Relaxed structures from a DFT study of Cd on B's site in BN (P63/mmc)

They can include metastable forms and reference structures, such as a clean host or a free molecule. Learned potentials proposed many of the starting structures, and made any amorphous part.

A periodic cell (B47CdN48, charge -1), relaxed in r2SCAN+rVV10:
96
Lattice="3.7508 -6.4965 6.5286 -7.5016 0 6.5286 -5.001 -8.662 0" pbc="T T T"
B -1.283 -0.716 1.365
N -3.744 -3.577 1.538
N -2.521 -1.459 1.503
N 0.002 -1.443 1.506
B -3.702 -9.402 1.6
N -5.017 -5.62 1.582
B -1.266 -5.057 1.639
B -3.771 -5.028 1.603
N -1.251 -3.61 1.585
B -2.505 -2.882 1.551
B -0.005 -2.874 1.566
B -2.476 -7.255 1.7
N -2.501 -5.779 1.69
N -3.585 -8.057 1.883
Cd -5.265 -7.283 2.814
N 1.251 -5.05 4.831
B -3.745 -12.272 4.867
N -4.999 -11.547 4.893
N -2.497 -11.547 4.87
B -7.505 -10.108 4.937
B -2.493 -10.11 4.925
N -8.749 -9.382 4.909
N -1.246 -9.382 4.891
B -1.241 -7.942 4.919
N 0.003 -7.217 4.859
B 0.006 -5.773 4.862
N -1.248 -5.052 4.899
B -6.25 -3.603 4.933
B -3.749 -3.605 4.934
B -1.247 -3.609 4.894
N -4.998 -2.887 4.903
N -2.499 -2.887 4.905
B -5.002 -1.441 4.888
B -4.996 -10.112 4.984
N -6.251 -9.387 5.026
N -3.747 -9.386 5.018
B -8.759 -7.94 4.95
N -7.503 -7.217 5.037
N -2.493 -7.217 5.022
B -7.506 -5.769 5.01
B -2.493 -5.773 4.98
N -3.746 -5.05 5.023
N -6.25 -5.049 5.035
B -6.271 -7.953 5.125
B -3.724 -7.953 5.086
N -4.999 -7.218 5.138
B -4.997 -5.749 5.104
N -2.625 -14.502 7.665
B -3.778 -13.742 7.862
N -3.762 -12.264 7.972
B -2.496 -11.502 8.009
N -9.963 -10.152 8.003
N -2.527 -10.05 8.025
N -0.046 -5.775 8.034
N -6.254 -12.272 8.13
B -7.495 -11.555 8.138
B -4.993 -11.554 8.084
N -7.486 -10.114 8.121
N -5.001 -10.101 8.138
B -8.735 -9.394 8.068
B -3.761 -9.359 8.118
B -1.254 -9.371 8.075
N -8.703 -7.95 8.066
N -1.262 -7.929 8.128
B -7.485 -7.22 8.135
B -0.01 -7.217 8.061
B -1.267 -5.053 8.129
N -6.251 -3.609 8.135
N -3.741 -3.624 8.144
B -4.987 -2.906 8.088
B -6.244 -9.387 8.152
N -6.237 -7.94 8.16
N -3.76 -7.92 8.185
B -5.002 -7.206 8.199
B -2.504 -7.212 8.175
N -7.501 -5.775 8.171
N -5.01 -5.768 8.191
N -2.515 -5.774 8.194
B -3.755 -5.056 8.191
B -6.262 -5.044 8.177
B -7.505 -14.433 11.406
N -8.747 -13.712 11.362
N -6.249 -13.714 11.43
B -8.748 -12.275 11.403
B -6.251 -12.271 11.43
N -7.497 -11.548 11.396
B -7.497 -10.107 11.398
B -4.998 -10.104 11.41
N -6.247 -9.383 11.376
N -3.747 -9.384 11.403
B -6.245 -7.939 11.371
B -3.749 -7.937 11.385
N -4.997 -7.218 11.355
N -2.497 -7.217 11.393
B -4.995 -5.771 11.396
N -4.997 -11.549 11.45

A periodic cell (B47CdN48, charge +1, atomic moments summing to 1.6 μB), relaxed in r2SCAN+rVV10:
96
Lattice="3.7508 -6.4965 6.5286 -7.5016 0 6.5286 -5.001 -8.662 0" pbc="T T T"
B -1.239 -5.051 1.72
N -1.248 -3.612 1.714
B 0.003 -2.899 1.705
B -3.738 -9.429 1.806
N -6.37 -8.004 1.767
N -3.623 -8.015 1.797
B -2.455 -7.208 1.821
N -2.487 -5.77 1.811
N -5.006 -5.637 1.773
B -3.724 -5.033 1.831
N -3.748 -3.593 1.781
B -2.495 -2.891 1.754
N -2.513 -1.454 1.768
N 0.002 -1.459 1.791
B -1.254 -0.755 1.815
N -2.503 -11.546 4.739
N 1.246 -5.052 4.735
B -3.761 -12.266 4.777
B -8.743 -7.944 4.848
B -0.009 -5.777 4.848
B -4.994 -1.45 4.845
N -5 -11.55 4.889
B -7.5 -10.107 4.932
B -5.001 -10.105 4.923
B -2.503 -10.097 4.85
N -8.752 -9.384 4.885
N -6.251 -9.385 4.942
N -3.75 -9.385 4.918
N -1.25 -9.385 4.872
B -6.247 -7.94 4.945
B -1.252 -7.939 4.908
N -7.502 -7.219 4.91
N -2.499 -7.219 4.944
N 0.001 -7.218 4.869
B -7.5 -5.776 4.906
B -2.501 -5.776 4.949
N -6.252 -5.052 4.933
N -1.249 -5.054 4.921
B -6.25 -3.611 4.903
B -3.749 -3.611 4.943
B -1.252 -3.61 4.924
N -5 -2.887 4.911
N -2.499 -2.888 4.947
B -3.753 -7.938 4.95
N -5 -7.219 4.974
B -5.001 -5.778 4.956
N -3.75 -5.054 4.957
Cd -1.232 -13.717 6.814
N -6.256 -12.271 8.144
B -7.501 -11.549 8.125
N -7.497 -10.108 8.147
B -6.25 -9.382 8.139
N -6.246 -7.941 8.132
N -3.753 -7.932 8.127
B -5.001 -7.216 8.108
B -2.502 -7.22 8.138
N -5.003 -5.774 8.106
N -2.509 -5.777 8.12
B -6.251 -5.054 8.132
B -3.754 -5.056 8.094
N -3.748 -3.615 8.12
B -5.014 -11.54 8.196
N -9.983 -10.129 8.245
N -5.004 -10.101 8.16
B -8.74 -9.391 8.215
B -3.762 -9.37 8.18
N -1.253 -7.939 8.194
B -7.485 -7.215 8.185
B -0.008 -7.22 8.241
N -7.498 -5.774 8.177
N -0.026 -5.776 8.24
B -1.266 -5.05 8.158
N -6.251 -3.614 8.162
B -4.997 -2.903 8.162
B -3.791 -13.699 8.315
N -3.769 -12.261 8.295
B -2.535 -11.52 8.329
N -2.513 -10.081 8.265
B -1.254 -9.376 8.256
N -8.723 -7.947 8.262
B -7.468 -14.456 11.142
N -8.752 -13.714 11.13
B -8.754 -12.232 11.146
B -5.036 -5.793 11.143
N -5.002 -7.221 11.248
N -6.248 -13.714 11.263
B -6.243 -12.265 11.29
N -7.5 -11.546 11.253
B -3.751 -7.951 11.283
B -6.258 -7.944 11.348
N -2.499 -7.222 11.256
N -5.002 -11.549 11.39
B -7.502 -10.098 11.352
B -5.002 -10.105 11.388
N -6.252 -9.383 11.381
N -3.751 -9.384 11.385

A periodic cell (B47CdN48, atomic moments summing to 0.8 μB), relaxed in r2SCAN+rVV10:
96
Lattice="3.7508 -6.4965 6.5286 -7.5016 0 6.5286 -5.001 -8.662 0" pbc="T T T"
B -1.251 -5.056 1.7
N -1.243 -3.612 1.703
B -2.495 -2.891 1.749
B 0.002 -2.881 1.687
N 0.009 -1.446 1.746
B -3.711 -9.403 1.781
N -6.39 -8.005 1.775
N -3.622 -8.01 1.811
B -2.457 -7.241 1.796
N -2.489 -5.78 1.77
N -5.012 -5.621 1.799
B -3.738 -5.034 1.815
N -3.746 -3.586 1.783
N -2.52 -1.461 1.769
B -1.264 -0.738 1.792
B -3.758 -12.267 4.79
N -2.502 -11.546 4.756
B -2.505 -10.097 4.849
N 1.246 -5.053 4.752
N -4.999 -11.551 4.884
B -7.498 -10.107 4.925
B -5.001 -10.104 4.91
N -8.751 -9.384 4.887
N -6.25 -9.385 4.932
N -3.75 -9.384 4.909
N -1.25 -9.384 4.872
B -8.742 -7.943 4.851
B -6.247 -7.939 4.923
B -3.755 -7.938 4.923
B -1.254 -7.939 4.901
N -7.501 -7.218 4.904
N -2.5 -7.218 4.935
N 0 -7.218 4.871
B -7.5 -5.776 4.898
B -5.001 -5.779 4.935
B -2.503 -5.776 4.936
B -0.009 -5.777 4.851
N -6.253 -5.052 4.927
N -3.751 -5.053 4.949
N -1.25 -5.053 4.915
B -6.251 -3.612 4.901
B -3.75 -3.611 4.937
B -1.251 -3.609 4.916
N -5.002 -2.888 4.912
N -2.499 -2.888 4.941
B -4.994 -1.45 4.854
N -5.001 -7.218 4.957
Cd -1.219 -13.724 6.897
N -6.258 -12.269 8.141
B -7.501 -11.551 8.126
N -7.49 -10.112 8.146
B -6.247 -9.383 8.137
N -6.237 -7.94 8.132
N -3.755 -7.932 8.13
B -4.998 -7.214 8.109
B -2.505 -7.218 8.143
N -5.004 -5.774 8.108
N -2.514 -5.777 8.123
B -6.253 -5.051 8.133
B -3.756 -5.058 8.098
N -3.746 -3.621 8.123
B -5.005 -11.548 8.181
N -9.969 -10.143 8.249
N -5.006 -10.104 8.155
B -8.735 -9.392 8.217
B -3.764 -9.369 8.179
N -1.261 -7.936 8.203
B -7.477 -7.216 8.183
B -0.011 -7.222 8.247
N -7.496 -5.772 8.172
N -0.048 -5.78 8.245
B -1.272 -5.049 8.161
N -6.252 -3.613 8.159
B -4.993 -2.905 8.166
B -3.797 -13.719 8.294
N -3.768 -12.265 8.259
B -2.523 -11.513 8.312
N -2.52 -10.067 8.268
B -1.254 -9.375 8.26
N -8.699 -7.95 8.265
B -7.472 -14.454 11.182
N -8.751 -13.715 11.171
B -8.753 -12.239 11.183
B -5.03 -5.79 11.182
N -6.247 -13.715 11.279
B -6.245 -12.268 11.305
N -7.5 -11.546 11.271
B -3.751 -7.948 11.304
N -5.003 -7.221 11.268
N -2.497 -7.223 11.275
N -5.003 -11.549 11.389
B -7.503 -10.098 11.358
B -5.002 -10.106 11.39
N -6.252 -9.383 11.382
N -3.752 -9.382 11.389
B -6.259 -7.943 11.357

A periodic cell (B47CdN48, charge -3), relaxed in r2SCAN+rVV10:
96
Lattice="3.7508 -6.4965 6.5286 -7.5016 0 6.5286 -5.001 -8.662 0" pbc="T T T"
B -1.29 -0.709 1.113
N 0 -1.442 1.27
N -5.02 -5.656 1.53
B -0.001 -2.864 1.495
N -2.501 -1.434 1.508
N -3.658 -8.019 1.579
B -2.505 -7.251 1.629
B -3.781 -5.04 1.611
N -3.738 -3.573 1.614
N -1.245 -3.602 1.588
B -2.494 -2.866 1.591
N -2.504 -5.776 1.687
B -1.265 -5.054 1.663
Cd -5.493 -7.482 2.643
B -6.224 -7.92 4.723
B -3.75 -12.277 4.871
N -5.002 -11.543 4.857
N -2.497 -11.54 4.891
B -2.502 -10.101 4.92
N -8.749 -9.38 4.921
N -1.244 -9.377 4.902
B -1.234 -7.932 4.944
N 0.012 -7.213 4.891
B 0.018 -5.757 4.876
N -1.251 -5.049 4.887
N 1.242 -5.036 4.887
B -6.244 -3.621 4.918
B -1.247 -3.604 4.887
N -4.996 -2.889 4.925
N -2.499 -2.888 4.939
B -4.998 -1.434 4.909
B -7.487 -10.096 4.957
B -5.014 -10.1 4.959
N -6.252 -9.398 5.016
N -3.75 -9.374 4.99
B -8.743 -7.925 4.968
N -7.514 -7.209 5.045
B -7.504 -5.789 5.011
B -2.491 -5.77 5.011
N -6.242 -5.06 5.026
B -3.745 -3.608 4.973
B -3.745 -7.928 5.138
N -2.483 -7.213 5.067
N -3.741 -5.047 5.081
B -4.987 -5.784 5.163
N -4.974 -7.208 5.279
B 2.482 -5.784 5.417
N -2.754 -14.573 6.98
B -3.769 -13.746 7.643
N -3.748 -12.263 7.788
B -2.479 -11.505 7.933
B -11.21 -9.388 7.948
B -4.974 -11.558 8.017
N -9.962 -10.147 8.018
N -2.514 -10.049 8.043
N -0.008 -5.768 8.045
N -6.238 -12.268 8.123
N -4.987 -10.105 8.134
B -8.735 -9.39 8.116
B -3.751 -9.355 8.142
B -1.245 -9.367 8.136
N -8.712 -7.949 8.146
B 0.005 -7.208 8.093
N -6.249 -3.604 8.139
B -4.983 -2.902 8.119
B -7.485 -11.552 8.171
N -7.482 -10.112 8.167
B -6.234 -9.385 8.18
N -6.233 -7.942 8.243
N -1.247 -7.922 8.202
B -7.483 -7.222 8.197
B -2.493 -7.206 8.249
N -7.501 -5.773 8.219
B -6.257 -5.044 8.231
B -1.237 -5.05 8.166
N -3.733 -3.619 8.205
N -3.748 -7.918 8.255
B -4.997 -7.204 8.262
N -5.002 -5.762 8.271
N -2.493 -5.766 8.266
B -3.745 -5.054 8.268
N -6.246 -9.387 11.343
B -6.25 -12.27 11.444
N -7.497 -11.544 11.395
B -7.497 -10.106 11.384
B -4.994 -10.107 11.383
N -3.739 -9.395 11.359
B -6.226 -7.934 11.379
B -3.752 -7.938 11.397
N -4.988 -7.238 11.42
N -2.494 -7.215 11.435
B -7.515 -14.419 11.498
N -6.25 -13.707 11.461
B -8.748 -12.287 11.473
N -4.998 -11.545 11.458
N -8.741 -13.703 11.552

A periodic cell (B47CdN48, charge -2, atomic moments summing to 0.5 μB), relaxed in r2SCAN+rVV10:
96
Lattice="3.7508 -6.4965 6.5286 -7.5016 0 6.5286 -5.001 -8.662 0" pbc="T T T"
B -1.291 -0.732 1.103
N 0 -1.442 1.287
B -0.004 -2.87 1.496
N -2.504 -1.439 1.495
N -3.738 -3.575 1.613
N -1.247 -3.608 1.592
B -2.494 -2.872 1.585
N -3.647 -8.038 1.715
B -2.501 -7.251 1.701
N -5.036 -5.634 1.727
B -1.264 -5.059 1.685
B -3.781 -5.037 1.702
N -2.507 -5.777 1.757
Cd -5.486 -7.501 2.662
B -3.747 -12.279 4.888
N -5.001 -11.541 4.856
N -2.494 -11.545 4.906
B -7.499 -10.103 4.95
B -2.493 -10.109 4.919
N -8.748 -9.379 4.923
N -1.243 -9.379 4.887
B -1.233 -7.935 4.923
N 0.01 -7.211 4.895
B 0.018 -5.758 4.886
N -1.251 -5.046 4.874
N 1.244 -5.037 4.928
B -6.249 -3.61 4.902
B -3.75 -3.604 4.935
B -1.247 -3.603 4.874
N -4.999 -2.885 4.9
N -2.501 -2.885 4.909
B -5.003 -1.433 4.902
B -5 -10.106 4.962
N -6.25 -9.395 5.036
N -3.746 -9.38 4.987
B -8.753 -7.932 4.966
B -6.249 -7.938 4.964
N -2.486 -7.213 5.018
B -7.502 -5.775 5.001
B -2.492 -5.769 4.967
N -6.245 -5.053 5.011
N -3.743 -5.046 5.022
B -3.731 -7.939 5.082
N -7.509 -7.211 5.059
B -4.991 -5.765 5.097
N -4.978 -7.208 5.186
B 2.49 -5.78 5.444
N -2.729 -14.562 7.043
B -3.784 -13.739 7.635
N -3.745 -12.267 7.82
B -4.978 -11.554 8.017
B -2.486 -11.5 7.997
N -9.961 -10.147 7.991
N -2.514 -10.045 8.011
B -11.208 -9.395 7.987
N -0.009 -5.766 8.036
N -6.238 -12.267 8.109
B -7.485 -11.549 8.149
N -7.481 -10.109 8.143
N -4.987 -10.102 8.114
B -8.735 -9.39 8.1
B -3.75 -9.353 8.107
B -1.244 -9.366 8.114
N -8.713 -7.947 8.143
B 0.002 -7.208 8.071
N -6.249 -3.602 8.126
B -4.981 -2.903 8.093
B -6.234 -9.384 8.166
N -6.232 -7.939 8.215
N -3.746 -7.916 8.213
N -1.247 -7.922 8.168
B -7.485 -7.22 8.196
B -4.995 -7.203 8.242
B -2.491 -7.204 8.216
N -7.497 -5.772 8.22
N -5.001 -5.763 8.244
N -2.495 -5.765 8.242
B -3.746 -5.052 8.24
B -6.254 -5.041 8.217
B -1.242 -5.047 8.151
N -3.732 -3.618 8.175
N -6.243 -9.386 11.336
N -6.246 -13.71 11.448
B -6.249 -12.27 11.431
N -7.494 -11.545 11.391
N -4.994 -11.548 11.435
B -7.494 -10.106 11.375
B -4.994 -10.106 11.37
N -3.742 -9.389 11.354
B -6.228 -7.933 11.391
B -3.756 -7.933 11.407
N -2.496 -7.213 11.44
B -7.515 -14.42 11.496
B -8.744 -12.288 11.476
N -4.992 -7.232 11.455
N -8.739 -13.705 11.572

A periodic cell (B47CdN48, charge +1, net moment 2 μB), relaxed in HSE06:
96
Lattice="3.7508 -6.4965 6.5286 -7.5016 0 6.5286 -5.001 -8.662 0" pbc="T T T"
N -6.375 -8.009 1.749
B -1.236 -5.051 1.709
N -1.246 -3.612 1.703
B -2.494 -2.891 1.736
B 0.004 -2.901 1.698
N -2.515 -1.456 1.748
B -3.736 -9.432 1.785
N -3.618 -8.017 1.766
B -2.451 -7.207 1.797
N -2.485 -5.769 1.788
N -5.004 -5.63 1.756
B -3.719 -5.027 1.811
N -3.748 -3.591 1.759
N 0.003 -1.461 1.771
B -1.257 -0.761 1.796
B -3.76 -12.267 4.789
N -2.503 -11.545 4.758
N 1.245 -5.053 4.756
N -4.999 -11.55 4.889
B -7.498 -10.108 4.927
B -5.001 -10.105 4.917
B -2.503 -10.095 4.852
N -8.75 -9.385 4.887
N -6.249 -9.385 4.935
N -3.75 -9.383 4.914
N -1.25 -9.383 4.874
B -8.741 -7.945 4.853
B -6.246 -7.94 4.938
B -3.753 -7.937 4.941
B -1.254 -7.939 4.904
N -7.501 -7.219 4.909
N -2.5 -7.218 4.937
N 0 -7.219 4.872
B -7.5 -5.776 4.903
B -5.002 -5.777 4.948
B -2.502 -5.776 4.941
B -0.01 -5.778 4.852
N -6.253 -5.052 4.928
N -1.25 -5.054 4.918
B -6.25 -3.611 4.902
B -3.748 -3.612 4.939
B -1.251 -3.611 4.92
N -5 -2.887 4.911
N -2.498 -2.888 4.94
B -4.992 -1.451 4.851
N -5 -7.218 4.965
N -3.751 -5.053 4.95
Cd -1.236 -13.716 6.848
N -6.257 -12.27 8.148
B -7.502 -11.549 8.132
N -7.498 -10.108 8.147
B -6.251 -9.382 8.14
N -6.245 -7.941 8.134
N -3.754 -7.934 8.133
B -5.001 -7.217 8.117
B -2.504 -7.218 8.144
N -5.001 -5.775 8.118
N -2.509 -5.776 8.132
B -6.249 -5.055 8.14
B -3.754 -5.055 8.108
N -3.748 -3.615 8.13
B -5.015 -11.54 8.194
N -9.983 -10.129 8.231
N -5.005 -10.101 8.16
B -8.74 -9.39 8.205
B -3.763 -9.37 8.177
B -1.254 -9.375 8.243
N -8.722 -7.946 8.245
N -1.256 -7.937 8.189
B -7.483 -7.216 8.179
B -0.01 -7.22 8.231
N -7.495 -5.775 8.175
N -0.028 -5.776 8.231
B -1.267 -5.049 8.162
N -6.249 -3.615 8.164
B -4.996 -2.903 8.165
B -3.795 -13.7 8.3
N -3.77 -12.261 8.281
B -2.537 -11.517 8.311
N -2.514 -10.081 8.25
B -7.468 -14.456 11.186
N -8.752 -13.715 11.188
B -8.754 -12.233 11.187
B -5.035 -5.793 11.185
N -6.246 -13.715 11.284
B -6.243 -12.266 11.305
N -7.5 -11.546 11.275
B -3.751 -7.951 11.299
N -5.003 -7.222 11.271
N -2.498 -7.223 11.279
N -5.002 -11.549 11.394
B -7.503 -10.097 11.359
B -5.003 -10.105 11.391
N -6.253 -9.383 11.386
N -3.752 -9.383 11.39
B -6.26 -7.944 11.356

A periodic cell (B47CdN48, net moment 1 μB), relaxed in HSE06:
96
Lattice="3.7508 -6.4965 6.5286 -7.5016 0 6.5286 -5.001 -8.662 0" pbc="T T T"
B -1.235 -5.045 1.69
N -3.748 -3.603 1.747
N -1.246 -3.602 1.686
B -2.499 -2.886 1.725
B 0.004 -2.869 1.674
N -2.521 -1.458 1.745
N 0.007 -1.433 1.718
B -3.703 -9.383 1.759
N -6.393 -7.977 1.768
N -3.604 -7.991 1.783
B -2.438 -7.249 1.771
N -2.47 -5.776 1.755
N -5.016 -5.604 1.801
B -3.709 -5.046 1.804
B -1.271 -0.717 1.767
B -3.759 -12.267 4.801
N -2.503 -11.546 4.781
N 1.246 -5.053 4.771
N -5 -11.55 4.882
B -7.498 -10.107 4.913
B -5.001 -10.103 4.897
B -2.505 -10.096 4.852
N -8.751 -9.384 4.885
N -6.25 -9.384 4.918
N -3.751 -9.383 4.901
N -1.25 -9.383 4.877
B -8.742 -7.943 4.854
B -6.247 -7.939 4.908
B -3.754 -7.937 4.907
B -1.254 -7.938 4.896
N -7.501 -7.218 4.902
N -5.001 -7.217 4.942
N -2.5 -7.218 4.923
N 0 -7.219 4.875
B -7.5 -5.777 4.897
B -5.001 -5.779 4.927
B -2.502 -5.777 4.924
B -0.009 -5.777 4.854
N -6.253 -5.052 4.919
N -3.75 -5.053 4.935
N -1.25 -5.054 4.908
B -6.25 -3.611 4.9
B -3.749 -3.612 4.927
B -1.251 -3.61 4.907
N -5 -2.887 4.906
N -2.499 -2.888 4.928
B -4.993 -1.449 4.857
Cd -1.226 -13.753 6.939
N -6.264 -12.279 8.147
B -7.5 -11.553 8.136
B -6.246 -9.385 8.14
N -6.231 -7.943 8.136
N -3.756 -7.936 8.134
B -4.998 -7.214 8.119
B -2.507 -7.225 8.146
N -5.006 -5.772 8.123
N -2.522 -5.784 8.135
B -3.76 -5.057 8.114
B -6.253 -5.042 8.14
N -3.745 -3.621 8.137
B -5.021 -11.548 8.183
N -9.966 -10.135 8.246
N -7.487 -10.115 8.151
N -5.005 -10.105 8.154
N -2.522 -10.087 8.24
B -8.727 -9.392 8.216
B -3.765 -9.374 8.17
B -1.256 -9.388 8.238
N -1.265 -7.951 8.191
B -7.468 -7.218 8.183
B -0.017 -7.229 8.234
N -7.489 -5.772 8.169
N -0.06 -5.787 8.235
B -1.281 -5.06 8.167
N -6.247 -3.603 8.161
B -4.989 -2.896 8.175
B -3.813 -13.734 8.28
N -3.789 -12.27 8.259
B -2.556 -11.528 8.309
N -8.685 -7.95 8.254
B -7.473 -14.452 11.223
N -8.752 -13.713 11.223
B -8.754 -12.238 11.227
B -5.03 -5.789 11.223
N -6.247 -13.714 11.3
B -6.245 -12.268 11.325
N -7.5 -11.546 11.304
B -3.75 -7.948 11.321
N -5.002 -7.221 11.294
N -2.498 -7.221 11.298
N -5.002 -11.549 11.398
B -7.503 -10.097 11.371
B -5.002 -10.106 11.397
N -6.252 -9.383 11.393
N -3.751 -9.383 11.394
B -6.258 -7.943 11.368

A periodic cell (B47CdN48, charge -1), relaxed in HSE06:
96
Lattice="3.7508 -6.4965 6.5286 -7.5016 0 6.5286 -5.001 -8.662 0" pbc="T T T"
B -1.288 -0.725 1.393
N -2.527 -1.46 1.523
N 0.002 -1.448 1.52
B -3.696 -9.415 1.61
N -5.019 -5.595 1.598
B -1.264 -5.058 1.64
B -3.766 -5.017 1.613
N -3.746 -3.57 1.557
N -1.252 -3.61 1.592
B -2.505 -2.881 1.566
B -0.004 -2.878 1.573
B -2.461 -7.255 1.701
N -2.5 -5.779 1.687
N -3.564 -8.068 1.881
Cd -5.239 -7.281 2.785
N 1.251 -5.05 4.844
B -3.746 -12.272 4.876
N -5 -11.547 4.894
N -2.497 -11.548 4.877
B -7.506 -10.108 4.934
B -2.492 -10.11 4.926
N -8.75 -9.383 4.912
N -1.246 -9.383 4.895
B -8.76 -7.941 4.946
B -1.241 -7.942 4.917
N 0.004 -7.217 4.865
B 0.006 -5.773 4.868
N -1.249 -5.051 4.897
B -6.251 -3.602 4.93
B -3.75 -3.604 4.931
B -1.248 -3.608 4.894
N -4.999 -2.887 4.907
N -2.5 -2.886 4.905
B -5.003 -1.441 4.894
B -4.997 -10.111 4.97
N -6.251 -9.387 5.004
N -3.747 -9.387 5
B -3.727 -7.952 5.045
N -7.504 -7.216 5.015
N -2.494 -7.218 5.002
B -7.506 -5.769 4.992
B -2.494 -5.773 4.966
N -6.251 -5.048 5.013
N -3.747 -5.05 5.003
B -6.27 -7.952 5.074
N -5.001 -7.218 5.076
B -4.999 -5.751 5.06
N -2.641 -14.51 7.708
B -3.79 -13.74 7.89
N -3.767 -12.261 7.986
B -2.505 -11.491 8.025
N -9.956 -10.158 8.021
N -2.529 -10.043 8.039
N -0.053 -5.776 8.047
N -6.255 -12.273 8.129
B -7.495 -11.556 8.138
B -4.997 -11.553 8.086
N -7.484 -10.116 8.124
N -5.002 -10.101 8.135
B -8.731 -9.397 8.078
B -6.243 -9.388 8.146
B -3.765 -9.356 8.115
B -1.256 -9.366 8.087
N -8.694 -7.954 8.078
N -1.265 -7.927 8.131
B -7.48 -7.22 8.131
B -0.014 -7.216 8.073
B -1.272 -5.052 8.129
N -6.25 -3.612 8.136
N -3.739 -3.626 8.143
B -4.985 -2.912 8.093
N -6.234 -7.942 8.152
N -3.761 -7.918 8.172
B -5.002 -7.206 8.184
B -2.506 -7.211 8.167
N -7.501 -5.776 8.167
N -5.011 -5.769 8.18
N -2.518 -5.774 8.184
B -3.758 -5.058 8.182
B -6.262 -5.047 8.17
B -7.504 -14.434 11.411
N -8.747 -13.713 11.376
N -6.249 -13.714 11.433
B -8.747 -12.275 11.41
B -6.251 -12.271 11.432
N -7.496 -11.548 11.403
N -4.997 -11.548 11.448
B -7.496 -10.107 11.403
B -4.998 -10.104 11.412
N -6.246 -9.383 11.383
N -3.747 -9.383 11.407
B -6.245 -7.939 11.38
B -3.748 -7.937 11.393
N -4.997 -7.219 11.367
N -2.497 -7.217 11.4
B -4.995 -5.771 11.41

A periodic cell (B47CdN48, charge -2, net moment 1 μB), relaxed in HSE06:
96
Lattice="3.7508 -6.4965 6.5286 -7.5016 0 6.5286 -5.001 -8.662 0" pbc="T T T"
B -1.297 -0.735 1.121
N -0.004 -1.444 1.309
B -0.002 -2.871 1.504
N -2.507 -1.444 1.495
N -3.636 -8.038 1.648
N -3.744 -3.573 1.608
N -1.247 -3.604 1.587
B -2.499 -2.876 1.581
B -2.493 -7.252 1.659
N -2.504 -5.777 1.705
N -5.03 -5.629 1.672
B -1.266 -5.056 1.662
B -3.778 -5.032 1.665
Cd -5.423 -7.472 2.605
B -3.749 -12.279 4.92
N -5.003 -11.542 4.872
N -2.496 -11.544 4.931
B -7.499 -10.101 4.94
B -2.496 -10.109 4.93
N -8.75 -9.379 4.919
N -1.245 -9.38 4.899
B -6.248 -7.936 4.901
B -1.234 -7.936 4.927
N 0.01 -7.215 4.911
B 0.017 -5.761 4.91
N -1.249 -5.047 4.881
B -6.248 -3.61 4.905
B -3.748 -3.603 4.929
B -1.247 -3.605 4.881
N -4.998 -2.886 4.903
N -2.5 -2.883 4.908
B -5.004 -1.435 4.911
B -5.003 -10.106 4.954
N -6.251 -9.393 4.999
N -3.749 -9.378 4.975
B -8.754 -7.931 4.954
N -7.509 -7.21 5.012
N -2.487 -7.213 4.999
B -7.503 -5.775 4.979
B -2.491 -5.769 4.955
N -6.245 -5.054 4.985
N -3.742 -5.045 5
N 1.24 -5.037 4.973
B -3.732 -7.937 5.058
N -4.978 -7.205 5.137
B -4.989 -5.763 5.066
B 2.492 -5.779 5.471
N -2.731 -14.564 7.07
B -3.79 -13.744 7.652
N -3.75 -12.273 7.846
B -4.978 -11.554 8.033
B -2.489 -11.498 7.997
N -9.957 -10.148 8.026
N -2.517 -10.047 8.039
B -11.203 -9.402 7.983
N -0.016 -5.769 8.033
N -6.237 -12.268 8.12
N -4.989 -10.102 8.128
B -8.728 -9.392 8.113
B -3.752 -9.353 8.119
B -1.249 -9.361 8.119
N -8.709 -7.949 8.139
B -0.001 -7.211 8.065
B -1.246 -5.047 8.147
N -6.248 -3.604 8.133
B -4.981 -2.904 8.11
B -7.484 -11.552 8.159
N -7.477 -10.112 8.156
B -6.233 -9.382 8.17
N -6.233 -7.937 8.207
N -3.752 -7.915 8.206
N -1.251 -7.918 8.165
B -7.484 -7.218 8.185
B -4.998 -7.2 8.226
B -2.498 -7.204 8.206
N -7.499 -5.77 8.201
N -5 -5.761 8.227
N -2.496 -5.766 8.227
B -3.745 -5.052 8.229
B -6.256 -5.042 8.205
N -3.732 -3.618 8.181
B -6.25 -12.27 11.442
N -7.495 -11.547 11.415
N -4.995 -11.548 11.436
B -7.496 -10.109 11.396
B -4.996 -10.106 11.389
N -6.247 -9.388 11.364
N -3.743 -9.392 11.376
B -6.228 -7.936 11.423
B -3.756 -7.937 11.441
B -7.514 -14.421 11.519
N -6.248 -13.709 11.454
B -8.746 -12.288 11.506
N -4.991 -7.236 11.504
N -2.496 -7.215 11.459
N -8.736 -13.704 11.605
